Relaxed structures: In3GaSe2S2

In In3GaSe2S2, a fraction x of the S atoms was replaced by Te. Every composition used one cell of 24 atoms with 6 of these sites, and the atoms and the lattice relaxed.

In3GaSe2S2 (P3m1), relaxed in PBE+D3(BJ) (VASP):
{"group": "P3m1", "cell": {"a": 3.884, "c": 16.405}, "sites": [["Ga", "1c", "2/3", "1/3", 0.3346], ["In", "1b", "1/3", "2/3", 0.6637], ["In", "1b", "1/3", "2/3", 0.8341], ["In", "1c", "2/3", "1/3", 0.1749], ["S", "1c", "2/3", "1/3", 0.5914], ["S", "1c", "2/3", "1/3", 0.9061], ["Se", "1b", "1/3", "2/3", 0.0915], ["Se", "1b", "1/3", "2/3", 0.4037]]}

In3GaSe2Te2 (P3m1), relaxed in PBE+D3(BJ) (VASP):
{"group": "P3m1", "cell": {"a": 4.125, "c": 16.979}, "sites": [["Ga", "1b", "1/3", "2/3", 0.6684], ["In", "1b", "1/3", "2/3", 0.8237], ["In", "1c", "2/3", "1/3", 0.1688], ["In", "1c", "2/3", "1/3", 0.3322], ["Se", "1c", "2/3", "1/3", 0.6096], ["Se", "1c", "2/3", "1/3", 0.8962], ["Te", "1b", "1/3", "2/3", 0.0803], ["Te", "1b", "1/3", "2/3", 0.4207]]}
